Relaxed structures: TlAuI2

A uniaxial stress strained TlAuI2 along [001]. Positive strain is tensile. Indices refer to the conventional cell of the ordered crystal (C2/m). The atoms and the rest of the lattice relaxed, so that the only stress is the imposed one.

TlAuI2 (C2/m), relaxed in PBEsol (our DFT code):
{"group": "C2/m", "cell": {"a": 9.148, "b": 6.083, "c": 6.155, "beta": 114.37}, "sites": [["Au", "2c", 0, 0, 0.5], ["I", "4i", 0.1963, 0.5, 0.2434], ["Tl", "2a", 0, 0, 0]]}

TlAuI2 (C2/m), relaxed in SCAN+rVV10 (VASP):
{"group": "C2/m", "cell": {"a": 9.405, "b": 6.13, "c": 6.155, "beta": 115.84}, "sites": [["Au", "2c", 0, 0, 0.5], ["I", "4i", 0.2024, 0.5, 0.2433], ["Tl", "2a", 0, 0, 0]]}

TlAuI2 (C2/m), -1% uniaxial strain along [001], relaxed in r2SCAN (our DFT code) (doubtful: two programs disagree under PBEsol):
{"group": "C2/m", "cell": {"a": 9.755, "b": 6.189, "c": 6.312, "beta": 116.98}, "sites": [["Au", "2c", 0, 0, 0.5], ["I", "4i", 0.2067, 0.5, 0.236], ["Tl", "2a", 0, 0, 0]]}

TlAuI2 (C2/m), -1% uniaxial strain along [001], relaxed in PBEsol (our DFT code) (doubtful: two programs disagree under PBEsol):
{"group": "C2/m", "cell": {"a": 9.224, "b": 6.097, "c": 6.093, "beta": 114.8}, "sites": [["Au", "2c", 0, 0, 0.5], ["I", "4i", 0.1968, 0.5, 0.2427], ["Tl", "2a", 0, 0, 0]]}

TlAuI2 (C2/m), -1% uniaxial strain along [001], relaxed in SCAN+rVV10 (VASP):
{"group": "C2/m", "cell": {"a": 9.868, "b": 6.104, "c": 6.112, "beta": 118.9}, "sites": [["Au", "2c", 0, 0, 0.5], ["I", "4i", 0.207, 0.5, 0.2318], ["Tl", "2a", 0, 0, 0]]}

TlAuI2 (C2/m), -0.5% uniaxial strain along [001], relaxed in r2SCAN (our DFT code) (doubtful: two programs disagree under PBEsol):
{"group": "C2/m", "cell": {"a": 9.633, "b": 6.188, "c": 6.341, "beta": 116.21}, "sites": [["Au", "2c", 0, 0, 0.5], ["I", "4i", 0.2057, 0.5, 0.2384], ["Tl", "2a", 0, 0, 0]]}

TlAuI2 (C2/m), -0.5% uniaxial strain along [001], relaxed in PBEsol (our DFT code) (doubtful: two programs disagree under PBEsol):
{"group": "C2/m", "cell": {"a": 9.185, "b": 6.09, "c": 6.124, "beta": 114.58}, "sites": [["Au", "2c", 0, 0, 0.5], ["I", "4i", 0.1966, 0.5, 0.2431], ["Tl", "2a", 0, 0, 0]]}

TlAuI2 (C2/m), -0.5% uniaxial strain along [001], relaxed in SCAN+rVV10 (VASP):
{"group": "C2/m", "cell": {"a": 9.813, "b": 6.099, "c": 6.14, "beta": 118.56}, "sites": [["Au", "2c", 0, 0, 0.5], ["I", "4i", 0.2067, 0.5, 0.2329], ["Tl", "2a", 0, 0, 0]]}

TlAuI2 (C2/m), +0.5% uniaxial strain along [001], relaxed in r2SCAN (our DFT code) (doubtful: two programs disagree under PBEsol):
{"group": "C2/m", "cell": {"a": 9.425, "b": 6.183, "c": 6.402, "beta": 114.93}, "sites": [["Au", "2c", 0, 0, 0.5], ["I", "4i", 0.2037, 0.5, 0.2421], ["Tl", "2a", 0, 0, 0]]}

TlAuI2 (C2/m), +0.5% uniaxial strain along [001], relaxed in PBEsol (our DFT code) (doubtful: two programs disagree under PBEsol):
{"group": "C2/m", "cell": {"a": 9.101, "b": 6.075, "c": 6.186, "beta": 114.1}, "sites": [["Au", "2c", 0, 0, 0.5], ["I", "4i", 0.196, 0.5, 0.2439], ["Tl", "2a", 0, 0, 0]]}

TlAuI2 (C2/m), +0.5% uniaxial strain along [001], relaxed in SCAN+rVV10 (VASP):
{"group": "C2/m", "cell": {"a": 9.37, "b": 6.123, "c": 6.186, "beta": 115.64}, "sites": [["Au", "2c", 0, 0, 0.5], ["I", "4i", 0.2023, 0.5, 0.2435], ["Tl", "2a", 0, 0, 0]]}

TlAuI2 (C2/m), +1% uniaxial strain along [001], relaxed in r2SCAN (our DFT code) (doubtful: two programs disagree under PBEsol):
{"group": "C2/m", "cell": {"a": 9.32, "b": 6.181, "c": 6.434, "beta": 114.31}, "sites": [["Au", "2c", 0, 0, 0.5], ["I", "4i", 0.2026, 0.5, 0.244], ["Tl", "2a", 0, 0, 0]]}

TlAuI2 (C2/m), +1% uniaxial strain along [001], relaxed in PBEsol (our DFT code) (doubtful: two programs disagree under PBEsol):
{"group": "C2/m", "cell": {"a": 9.057, "b": 6.068, "c": 6.217, "beta": 113.85}, "sites": [["Au", "2c", 0, 0, 0.5], ["I", "4i", 0.1957, 0.5, 0.2443], ["Tl", "2a", 0, 0, 0]]}

TlAuI2 (C2/m), +1% uniaxial strain along [001], relaxed in SCAN+rVV10 (VASP):
{"group": "C2/m", "cell": {"a": 9.337, "b": 6.115, "c": 6.216, "beta": 115.46}, "sites": [["Au", "2c", 0, 0, 0.5], ["I", "4i", 0.2021, 0.5, 0.2437], ["Tl", "2a", 0, 0, 0]]}

TlAuI2 (C2/m), +1% uniaxial strain along [001], other dimensions held, relaxed in r2SCAN (our DFT code):
{"group": "C2/m", "cell": {"a": 9.473, "b": 6.192, "c": 6.435, "beta": 115.32}, "sites": [["Au", "2c", 0, 0, 0.5], ["I", "4i", 0.2043, 0.5, 0.2408], ["Tl", "2a", 0, 0, 0]]}

TlAuI2 (C2/m), +1% uniaxial strain along [001], other dimensions held, relaxed in PBEsol (our DFT code):
{"group": "C2/m", "cell": {"a": 9.164, "b": 6.083, "c": 6.216, "beta": 114.59}, "sites": [["Au", "2c", 0, 0, 0.5], ["I", "4i", 0.1969, 0.5, 0.2423], ["Tl", "2a", 0, 0, 0]]}

TlAuI2 (C2/m), +1% uniaxial strain along [001], other dimensions held, relaxed in SCAN+rVV10 (VASP):
{"group": "C2/m", "cell": {"a": 9.418, "b": 6.13, "c": 6.218, "beta": 116.03}, "sites": [["Au", "2c", 0, 0, 0.5], ["I", "4i", 0.2029, 0.5, 0.2423], ["Tl", "2a", 0, 0, 0]]}
